Relaxed structures: CaYC4

A uniaxial stress strained CaYC4 along [001]. Positive strain is tensile. Indices refer to the conventional cell of the ordered crystal (Cmmm). On the tetragonal axes of the simpler crystal in which Ca and Y aren't told apart, [001] is of the type <110>. The atoms and the rest of the lattice relaxed, so that the only stress is the imposed one.

CaYC4 (Cmmm), relaxed in r2SCAN (our DFT code):
{"group": "Cmmm", "cell": {"a": 5.284, "b": 6.259, "c": 5.281}, "sites": [["C", "4i", 0, 0.399, 0], ["C", "4j", 0, 0.1022, 0.5], ["Ca", "2a", 0, 0, 0], ["Y", "2c", 0, 0.5, 0.5]]}

CaYC4 (Cmmm), relaxed in N12 (VASP):
{"group": "Cmmm", "cell": {"a": 5.223, "b": 6.172, "c": 5.221}, "sites": [["C", "4i", 0, 0.3984, 0], ["C", "4j", 0, 0.1026, 0.5], ["Ca", "2a", 0, 0, 0], ["Y", "2c", 0, 0.5, 0.5]]}

CaYC4 (Cmmm), relaxed in r2SCAN+D3(BJ) (our DFT code):
{"group": "Cmmm", "cell": {"a": 5.256, "b": 6.243, "c": 5.253}, "sites": [["C", "4i", 0, 0.3987, 0], ["C", "4j", 0, 0.1024, 0.5], ["Ca", "2a", 0, 0, 0], ["Y", "2c", 0, 0.5, 0.5]]}

CaYC4 (Cmmm), relaxed in HISS (our DFT code):
{"group": "Cmmm", "cell": {"a": 5.265, "b": 6.238, "c": 5.293}, "sites": [["C", "4i", 0, 0.3999, 0], ["C", "4j", 0, 0.1014, 0.5], ["Ca", "2a", 0, 0, 0], ["Y", "2c", 0, 0.5, 0.5]]}

CaYC4 (Cmmm), relaxed in optB88-vdW (CP2K):
{"group": "Cmmm", "cell": {"a": 5.29, "b": 6.25, "c": 5.285}, "sites": [["C", "4i", 0, 0.3983, 0], ["C", "4j", 0, 0.1029, 0.5], ["Ca", "2a", 0, 0, 0], ["Y", "2c", 0, 0.5, 0.5]]}

CaYC4 (Cmmm), +1% uniaxial strain along [001], relaxed in r2SCAN (our DFT code):
{"group": "Cmmm", "cell": {"a": 5.274, "b": 6.257, "c": 5.334}, "sites": [["C", "4i", 0, 0.399, 0], ["C", "4j", 0, 0.1023, 0.5], ["Ca", "2a", 0, 0, 0], ["Y", "2c", 0, 0.5, 0.5]]}

CaYC4 (Cmmm), +1% uniaxial strain along [001], relaxed in PBEsol (our DFT code):
{"group": "Cmmm", "cell": {"a": 5.203, "b": 6.212, "c": 5.26}, "sites": [["C", "4i", 0, 0.3975, 0], ["C", "4j", 0, 0.1036, 0.5], ["Ca", "2a", 0, 0, 0], ["Y", "2c", 0, 0.5, 0.5]]}

CaYC4 (Cmmm), +1% uniaxial strain along [001], relaxed in r2SCAN+D3(BJ) (our DFT code):
{"group": "Cmmm", "cell": {"a": 5.247, "b": 6.24, "c": 5.305}, "sites": [["C", "4i", 0, 0.3987, 0], ["C", "4j", 0, 0.1025, 0.5], ["Ca", "2a", 0, 0, 0], ["Y", "2c", 0, 0.5, 0.5]]}

CaYC4 (Cmmm), +1% uniaxial strain along [001], relaxed in HSE06 (our DFT code):
{"group": "Cmmm", "cell": {"a": 5.259, "b": 6.246, "c": 5.344}, "sites": [["C", "4i", 0, 0.3992, 0], ["C", "4j", 0, 0.1022, 0.5], ["Ca", "2a", 0, 0, 0], ["Y", "2c", 0, 0.5, 0.5]]}

CaYC4 (Cmmm), +2% uniaxial strain along [001], relaxed in r2SCAN (our DFT code):
{"group": "Cmmm", "cell": {"a": 5.263, "b": 6.254, "c": 5.386}, "sites": [["C", "4i", 0, 0.3989, 0], ["C", "4j", 0, 0.1024, 0.5], ["Ca", "2a", 0, 0, 0], ["Y", "2c", 0, 0.5, 0.5]]}

CaYC4 (Cmmm), +2% uniaxial strain along [001], relaxed in PBEsol (our DFT code):
{"group": "Cmmm", "cell": {"a": 5.193, "b": 6.21, "c": 5.312}, "sites": [["C", "4i", 0, 0.3975, 0], ["C", "4j", 0, 0.1037, 0.5], ["Ca", "2a", 0, 0, 0], ["Y", "2c", 0, 0.5, 0.5]]}

CaYC4 (Cmmm), +2% uniaxial strain along [001], relaxed in r2SCAN+D3(BJ) (our DFT code):
{"group": "Cmmm", "cell": {"a": 5.237, "b": 6.238, "c": 5.358}, "sites": [["C", "4i", 0, 0.3987, 0], ["C", "4j", 0, 0.1026, 0.5], ["Ca", "2a", 0, 0, 0], ["Y", "2c", 0, 0.5, 0.5]]}

CaYC4 (Cmmm), +2% uniaxial strain along [001], relaxed in HSE06 (our DFT code):
{"group": "Cmmm", "cell": {"a": 5.248, "b": 6.244, "c": 5.397}, "sites": [["C", "4i", 0, 0.3992, 0], ["C", "4j", 0, 0.1023, 0.5], ["Ca", "2a", 0, 0, 0], ["Y", "2c", 0, 0.5, 0.5]]}

CaYC4 (Cmmm), +3% uniaxial strain along [001], relaxed in r2SCAN (our DFT code):
{"group": "Cmmm", "cell": {"a": 5.253, "b": 6.252, "c": 5.439}, "sites": [["C", "4i", 0, 0.3989, 0], ["C", "4j", 0, 0.1024, 0.5], ["Ca", "2a", 0, 0, 0], ["Y", "2c", 0, 0.5, 0.5]]}

CaYC4 (Cmmm), +3% uniaxial strain along [001], relaxed in PBEsol (our DFT code):
{"group": "Cmmm", "cell": {"a": 5.183, "b": 6.207, "c": 5.364}, "sites": [["C", "4i", 0, 0.3975, 0], ["C", "4j", 0, 0.1038, 0.5], ["Ca", "2a", 0, 0, 0], ["Y", "2c", 0, 0.5, 0.5]]}

CaYC4 (Cmmm), +3% uniaxial strain along [001], relaxed in N12 (VASP):
{"group": "Cmmm", "cell": {"a": 5.192, "b": 6.165, "c": 5.378}, "sites": [["C", "4i", 0, 0.3984, 0], ["C", "4j", 0, 0.1028, 0.5], ["Ca", "2a", 0, 0, 0], ["Y", "2c", 0, 0.5, 0.5]]}

CaYC4 (Cmmm), +3% uniaxial strain along [001], relaxed in r2SCAN+D3(BJ) (our DFT code):
{"group": "Cmmm", "cell": {"a": 5.227, "b": 6.236, "c": 5.41}, "sites": [["C", "4i", 0, 0.3987, 0], ["C", "4j", 0, 0.1026, 0.5], ["Ca", "2a", 0, 0, 0], ["Y", "2c", 0, 0.5, 0.5]]}

CaYC4 (Cmmm), +3% uniaxial strain along [001], relaxed in HSE06 (our DFT code):
{"group": "Cmmm", "cell": {"a": 5.238, "b": 6.242, "c": 5.45}, "sites": [["C", "4i", 0, 0.3992, 0], ["C", "4j", 0, 0.1023, 0.5], ["Ca", "2a", 0, 0, 0], ["Y", "2c", 0, 0.5, 0.5]]}

CaYC4 (Cmmm), +3% uniaxial strain along [001], relaxed in HISS (our DFT code):
{"group": "Cmmm", "cell": {"a": 5.234, "b": 6.232, "c": 5.451}, "sites": [["C", "4i", 0, 0.3999, 0], ["C", "4j", 0, 0.1016, 0.5], ["Ca", "2a", 0, 0, 0], ["Y", "2c", 0, 0.5, 0.5]]}

CaYC4 (Cmmm), +3% uniaxial strain along [001], relaxed in optB88-vdW (CP2K):
{"group": "Cmmm", "cell": {"a": 5.26, "b": 6.243, "c": 5.444}, "sites": [["C", "4i", 0, 0.3982, 0], ["C", "4j", 0, 0.1031, 0.5], ["Ca", "2a", 0, 0, 0], ["Y", "2c", 0, 0.5, 0.5]]}

CaYC4 (Cmmm), +3% uniaxial strain along [001], other dimensions held, relaxed in r2SCAN (our DFT code):
{"group": "Cmmm", "cell": {"a": 5.284, "b": 6.259, "c": 5.439}, "sites": [["C", "4i", 0, 0.399, 0], ["C", "4j", 0, 0.1023, 0.5], ["Ca", "2a", 0, 0, 0], ["Y", "2c", 0, 0.5, 0.5]]}

CaYC4 (Cmmm), +3% uniaxial strain along [001], other dimensions held, relaxed in PBEsol (our DFT code):
{"group": "Cmmm", "cell": {"a": 5.213, "b": 6.214, "c": 5.364}, "sites": [["C", "4i", 0, 0.3976, 0], ["C", "4j", 0, 0.1037, 0.5], ["Ca", "2a", 0, 0, 0], ["Y", "2c", 0, 0.5, 0.5]]}

CaYC4 (Cmmm), +3% uniaxial strain along [001], other dimensions held, relaxed in r2SCAN+D3(BJ) (our DFT code):
{"group": "Cmmm", "cell": {"a": 5.257, "b": 6.242, "c": 5.41}, "sites": [["C", "4i", 0, 0.3988, 0], ["C", "4j", 0, 0.1025, 0.5], ["Ca", "2a", 0, 0, 0], ["Y", "2c", 0, 0.5, 0.5]]}

CaYC4 (Cmmm), +3% uniaxial strain along [001], other dimensions held, relaxed in HSE06 (our DFT code):
{"group": "Cmmm", "cell": {"a": 5.27, "b": 6.248, "c": 5.45}, "sites": [["C", "4i", 0, 0.3993, 0], ["C", "4j", 0, 0.1023, 0.5], ["Ca", "2a", 0, 0, 0], ["Y", "2c", 0, 0.5, 0.5]]}
